Relaxed structures: Mg3N2

One point defect at a time was put into Mg3N2: N vacancy (site 2 of 3); Mg vacancy (site 4 of 5). The perfect cell has 45 atoms. Its lattice was held, and the atoms relaxed.

A neutral N vacancy (site 2 of 3) in Mg3N2 (C2/m), 45-atom cell, spin-polarized, relaxed in r2SCAN:
44
Lattice="-1.5024 0 7.9351 -6.6226 -4.9257 0.0018 6.6226 -4.9257 -0.0018" pbc="T T T"
Mg -2.35 -4.865 0.246
Mg 4.272 -3.344 0.244
Mg -2.232 -1.642 0.272
N -4.329 -4.89 1.089
N 2.294 -3.319 1.087
N -0.529 -1.642 1.351
N -0.743 -8.245 1.46
N -0.743 -4.89 1.46
Mg 1.105 -8.376 2.32
Mg 1.105 -4.759 2.32
Mg 1.243 -1.642 2.29
Mg -0.962 -6.568 2.63
Mg 5.5 -5.021 2.561
Mg -1.123 -3.188 2.563
Mg -3.316 -4.905 3.013
Mg 3.306 -3.304 3.011
Mg 3.192 -6.568 3.058
N 1.086 -6.568 3.798
N -5.491 -4.935 3.895
N 1.131 -3.275 3.893
N -2.545 -6.568 4.066
N 4.065 -4.938 4.124
N -2.558 -3.272 4.126
Mg -4.749 -6.568 4.98
Mg 1.847 -4.936 4.963
Mg -4.776 -3.273 4.965
Mg -7.143 -4.933 5.218
Mg -0.521 -3.276 5.216
Mg -0.557 -6.568 5.251
Mg -2.699 -8.25 5.698
Mg -2.699 -4.885 5.698
Mg -2.673 -1.642 5.716
N -0.798 -8.228 6.453
N -0.798 -4.907 6.453
N -0.737 -1.642 6.454
N 2.795 -4.953 6.849
N -3.766 -6.568 6.894
N -3.827 -3.256 6.851
Mg 0.797 -8.152 7.691
Mg -5.776 -6.568 7.712
Mg 0.797 -4.983 7.691
Mg -1.633 -6.568 7.872
Mg -8.035 -4.938 7.926
Mg -1.412 -3.272 7.924

A neutral N vacancy (site 2 of 3) in Mg3N2 (C2/m), 45-atom cell, spin-polarized, relaxed in PBEsol (doubtful):
44
Lattice="-1.5029 0 7.9481 -6.6527 -4.9229 -0.0034 6.6527 -4.9229 0.0034" pbc="T T T"
Mg -2.252 -1.641 0.248
Mg -2.356 -4.874 0.257
Mg 4.297 -3.33 0.26
N -4.35 -4.895 1.093
N 2.303 -3.31 1.096
N -0.72 -8.229 1.446
N -0.72 -4.899 1.446
N -0.577 -1.641 1.373
Mg 1.125 -8.365 2.322
Mg 1.125 -4.762 2.322
Mg 1.231 -1.641 2.285
Mg -0.967 -6.564 2.639
Mg 5.546 -4.993 2.594
Mg -1.106 -3.211 2.59
Mg 3.218 -6.564 3.047
Mg -3.339 -4.914 3.017
Mg 3.313 -3.291 3.021
N 1.095 -6.564 3.794
N -5.528 -4.933 3.89
N 1.125 -3.272 3.893
N -2.551 -6.564 4.085
N 4.08 -4.933 4.124
N -2.572 -3.271 4.12
Mg -4.776 -6.564 4.985
Mg 1.871 -4.934 4.966
Mg -4.781 -3.27 4.962
Mg -7.163 -4.925 5.238
Mg -0.51 -3.28 5.241
Mg -0.534 -6.564 5.266
Mg -2.709 -8.232 5.71
Mg -2.709 -4.896 5.71
Mg -2.676 -1.641 5.712
N -0.806 -8.214 6.485
N -0.806 -4.913 6.485
N -0.751 -1.641 6.479
N -3.782 -6.564 6.9
N 2.829 -4.937 6.858
N -3.824 -3.267 6.854
Mg -5.803 -6.564 7.716
Mg 0.817 -4.959 7.689
Mg -5.836 -3.245 7.686
Mg -1.636 -6.564 7.882
Mg -8.09 -4.927 7.933
Mg -1.438 -3.278 7.937

A neutral Mg vacancy (site 4 of 5) in Mg3N2 (C2/m), 45-atom cell, spin-polarized, relaxed in r2SCAN:
44
Lattice="-1.5024 0 7.9351 -6.6226 -4.9257 0.0018 6.6226 -4.9257 -0.0018" pbc="T T T"
Mg 0.103 -6.568 0.044
Mg -2.325 -4.979 0.224
Mg 4.298 -3.23 0.222
N -4.242 -4.929 1.113
N 2.381 -3.28 1.112
N 2.059 -6.568 1.189
N -0.742 -8.229 1.475
N -0.742 -4.906 1.475
N -0.654 -1.642 1.465
Mg 1.199 -8.374 2.204
Mg 1.199 -4.761 2.204
Mg 1.255 -1.642 2.245
Mg -0.842 -6.568 2.69
Mg 5.646 -4.972 2.683
Mg -0.976 -3.237 2.685
Mg 3.271 -6.568 2.947
Mg -3.185 -4.95 2.937
Mg 3.437 -3.26 2.935
N 1.089 -6.568 3.865
N -5.623 -4.952 3.858
N 1 -3.258 3.856
N 4.029 -4.915 4.045
N -2.593 -3.294 4.047
N -2.502 -6.568 4.075
Mg -4.801 -6.568 4.9
Mg 1.874 -4.865 4.872
Mg -4.749 -3.344 4.874
Mg -0.464 -6.568 5.307
Mg -7.192 -4.94 5.317
Mg -0.569 -3.269 5.315
Mg -2.661 -8.149 5.666
Mg -2.661 -4.986 5.666
Mg -2.846 -1.642 5.845
N -0.763 -8.193 6.519
N -0.763 -4.942 6.519
N -0.897 -1.642 6.527
N -3.865 -6.568 6.79
N 2.835 -4.815 6.775
N -3.788 -3.394 6.777
Mg -5.87 -6.568 7.699
Mg 0.94 -4.986 7.723
Mg -5.682 -3.224 7.725
Mg 4.892 -5.013 7.924
Mg -1.731 -3.197 7.925

A neutral Mg vacancy (site 4 of 5) in Mg3N2 (C2/m), 45-atom cell, spin-polarized, relaxed in PBEsol:
44
Lattice="-1.5029 0 7.9481 -6.6527 -4.9229 -0.0034 6.6527 -4.9229 0.0034" pbc="T T T"
Mg 0.121 -6.564 0.081
Mg -2.335 -8.145 0.224
Mg -2.335 -4.983 0.224
N -4.258 -4.923 1.11
N 2.394 -3.281 1.113
N 2.047 -6.564 1.17
N -0.64 -1.641 1.446
N -0.761 -8.222 1.488
N -0.761 -4.906 1.488
Mg 1.199 -8.33 2.198
Mg 1.199 -4.798 2.198
Mg 1.262 -1.641 2.242
Mg -0.856 -6.564 2.724
Mg 5.681 -4.98 2.687
Mg -0.971 -3.225 2.684
Mg 3.278 -6.564 2.914
Mg -3.203 -4.939 2.938
Mg 3.449 -3.266 2.942
N -5.643 -4.945 3.849
N 1.082 -6.564 3.908
N 1.01 -3.26 3.853
N -2.529 -6.564 4.093
N 4.059 -4.923 4.059
N -2.594 -3.282 4.056
Mg -4.812 -6.564 4.898
Mg 1.883 -4.865 4.883
Mg -4.769 -3.34 4.88
Mg -7.212 -4.933 5.319
Mg -0.56 -3.272 5.323
Mg -0.445 -6.564 5.351
Mg -2.671 -8.139 5.684
Mg -2.671 -4.989 5.684
Mg -2.849 -1.641 5.831
N -0.899 -1.641 6.533
N -0.772 -8.198 6.555
N -0.772 -4.93 6.555
N -3.891 -6.564 6.794
N 2.865 -4.801 6.773
N -3.787 -3.404 6.769
Mg 0.975 -5.022 7.741
Mg -5.678 -3.183 7.738
Mg 0.755 -1.641 7.696
Mg 4.92 -5.006 7.935
Mg -1.733 -3.199 7.932
